Relaxed structures: ScICl

Biaxial strain was applied to ScICl in the (001) plane. Positive strain is tensile. Indices refer to the conventional cell of the ordered crystal (P1). The atoms and the rest of the lattice relaxed, so that the only stress is the imposed one.

ScICl (P1), relaxed in r2SCAN+D3(BJ) (VASP):
12
Lattice="3.4883 -0.1559 -7.0206 -7.6303 0.0017 -0.1304 -3.7048 6.5001 -0.1236" pbc="T T T"
I -2.016 0.969 -5.754
I 1.768 1.03 -5.198
Cl -3.837 4.217 -5.08
Cl -0.127 4.227 -4.97
Sc -2.03 2.999 -3.66
Sc -7.37 6.394 -3.713
Sc -4.19 6.357 -3.662
Sc -5.809 3.467 -3.641
Cl -2.012 5.302 -2.364
Cl -3.991 2.135 -2.288
I -7.725 2.113 -1.857
I -5.817 5.363 -1.456

ScICl (P1), -1.5% biaxial strain in the (001) plane, relaxed in r2SCAN+D3(BJ) (VASP):
12
Lattice="3.3928 -0.132 -7.064 -7.516 0.0021 -0.171 -3.6493 6.4022 -0.1604" pbc="T T T"
I -2 0.945 -5.824
I 1.729 1.018 -5.244
Cl -3.794 4.158 -5.164
Cl -0.136 4.167 -5.04
Sc -7.295 6.311 -3.801
Sc -2.014 2.964 -3.721
Sc -5.745 3.416 -3.7
Sc -4.137 6.277 -3.731
Cl -2.005 5.244 -2.402
Cl -3.956 2.122 -2.318
I -7.646 2.101 -1.903
I -5.769 5.311 -1.516

ScICl (P1), -1.5% biaxial strain in the (001) plane, relaxed in rev-vdW-DF2 (VASP):
12
Lattice="3.5024 -0.2126 -7.0155 -7.4528 -0.0001 -0.0232 -3.617 6.3948 -0.0144" pbc="T T T"
I -1.947 0.942 -5.571
I 1.754 0.969 -5.262
Cl -3.752 4.141 -5.069
Cl -0.069 4.151 -4.979
Sc -1.958 3.072 -3.578
Sc -5.611 3.309 -3.512
Sc -7.261 6.221 -3.517
Sc -3.926 6.17 -3.509
Cl -9.333 5.223 -2.153
Cl -3.804 2.036 -2.135
I -7.517 2.038 -1.701
I -5.597 5.216 -1.346

ScICl (P1), -0.75% biaxial strain in the (001) plane, relaxed in r2SCAN+D3(BJ) (VASP):
12
Lattice="3.4417 -0.1454 -7.0437 -7.5728 0.0019 -0.1496 -3.6768 6.4507 -0.1402" pbc="T T T"
I -2.008 0.956 -5.79
I 1.749 1.024 -5.221
Cl -3.814 4.187 -5.121
Cl -0.131 4.196 -5.005
Sc -7.331 6.351 -3.755
Sc -2.021 2.98 -3.69
Sc -5.776 3.44 -3.669
Sc -4.163 6.316 -3.695
Cl -2.007 5.273 -2.382
Cl -3.973 2.128 -2.302
I -7.684 2.106 -1.878
I -5.791 5.336 -1.484

ScICl (P1), -0.75% biaxial strain in the (001) plane, relaxed in rev-vdW-DF2 (VASP):
12
Lattice="3.5391 -0.217 -6.9829 -7.5095 -0.0002 -0.0127 -3.6445 6.4435 -0.0068" pbc="T T T"
I -1.957 0.954 -5.524
I 1.77 0.975 -5.23
Cl -3.777 4.172 -5.043
Cl -0.068 4.181 -4.949
Sc -1.976 3.108 -3.551
Sc -5.644 3.343 -3.49
Sc -3.95 6.201 -3.482
Sc -7.31 6.258 -3.484
Cl -3.827 2.047 -2.126
Cl -9.396 5.262 -2.123
I -7.568 2.05 -1.693
I -5.631 5.251 -1.325

ScICl (P1), +0.75% biaxial strain in the (001) plane, relaxed in r2SCAN+D3(BJ) (VASP):
12
Lattice="3.5268 -0.1599 -6.9946 -7.6866 0.0014 -0.119 -3.732 6.5478 -0.1166" pbc="T T T"
I -2.025 0.983 -5.724
I 1.785 1.038 -5.175
Cl -3.861 4.248 -5.046
Cl -0.124 4.258 -4.939
Sc -7.411 6.44 -3.685
Sc -2.041 3.019 -3.635
Sc -5.844 3.494 -3.622
Sc -4.219 6.401 -3.639
Cl -2.022 5.334 -2.353
Cl -4.014 2.147 -2.279
I -7.771 2.125 -1.844
I -5.848 5.394 -1.439

ScICl (P1), +0.75% biaxial strain in the (001) plane, relaxed in rev-vdW-DF2 (VASP):
12
Lattice="3.6205 -0.2229 -6.922 -7.623 -0.0002 0.0174 -3.6996 6.5409 0.0103" pbc="T T T"
I -1.974 0.978 -5.433
I 1.807 0.987 -5.172
Cl -3.825 4.235 -4.995
Cl -0.063 4.241 -4.881
Sc -2.018 3.181 -3.495
Sc -5.698 3.407 -3.438
Sc -7.404 6.34 -3.414
Sc -3.991 6.262 -3.427
Cl -3.869 2.069 -2.094
Cl -9.519 5.345 -2.053
I -7.665 2.08 -1.669
I -5.693 5.324 -1.283

ScICl (P1), +1.5% biaxial strain in the (001) plane, relaxed in r2SCAN+D3(BJ) (VASP):
12
Lattice="3.8457 -0.3311 -7.0365 -7.7411 0 0.205 -3.757 6.5951 0.2016" pbc="T T T"
I -1.934 0.998 -5.253
I 1.907 0.95 -5.187
Cl -3.829 4.23 -5.04
Cl -0.012 4.212 -4.724
Sc -2.144 3.299 -3.367
Sc -5.558 3.451 -3.264
Sc -3.946 6.085 -3.238
Sc -7.422 6.298 -3.143
Cl -3.825 1.955 -1.998
Cl -9.511 5.379 -1.748
I -7.715 2.023 -1.587
I -5.681 5.299 -1.029

ScICl (P1), +1.5% biaxial strain in the (001) plane, relaxed in rev-vdW-DF2 (VASP):
12
Lattice="3.7144 -0.2675 -6.8988 -7.6798 -0.0002 0.0917 -3.7271 6.5896 0.0871" pbc="T T T"
I -1.96 0.988 -5.298
I 1.844 0.976 -5.152
Cl -3.839 4.253 -4.973
Cl -0.039 4.247 -4.787
Sc -2.071 3.26 -3.406
Sc -5.649 3.423 -3.341
Sc -3.946 6.21 -3.32
Sc -7.453 6.35 -3.271
Cl -3.858 2.035 -2.017
Cl -9.53 5.379 -1.867
I -7.69 2.065 -1.617
I -5.69 5.334 -1.184

ScICl (P1), +1.5% biaxial strain in the (001) plane, other dimensions held, relaxed in r2SCAN+D3(BJ) (VASP):
12
Lattice="3.5375 -0.1547 -7.0175 -7.7442 0.0017 -0.1374 -3.7599 6.5968 -0.1321" pbc="T T T"
I -2.044 1.004 -5.744
I 1.794 1.047 -5.18
Cl -3.893 4.283 -5.061
Cl -0.129 4.292 -4.943
Sc -2.065 3.041 -3.65
Sc -5.895 3.528 -3.659
Sc -7.464 6.494 -3.727
Sc -4.268 6.452 -3.674
Cl -2.053 5.371 -2.389
Cl -4.057 2.167 -2.321
I -7.835 2.142 -1.889
I -5.906 5.436 -1.479

ScICl (P1), +1.5% biaxial strain in the (001) plane, other dimensions held, relaxed in rev-vdW-DF2 (VASP):
12
Lattice="3.6313 -0.2225 -6.9524 -7.6798 -0.0002 -0.0002 -3.7271 6.5896 -0.0002" pbc="T T T"
I -1.994 0.992 -5.447
I 1.817 0.993 -5.18
Cl -3.853 4.266 -5.016
Cl -0.07 4.271 -4.89
Sc -2.043 3.209 -3.513
Sc -5.747 3.441 -3.475
Sc -4.034 6.305 -3.459
Sc -7.464 6.383 -3.455
Cl -3.91 2.085 -2.138
Cl -9.603 5.386 -2.107
I -7.731 2.093 -1.715
I -5.75 5.367 -1.321
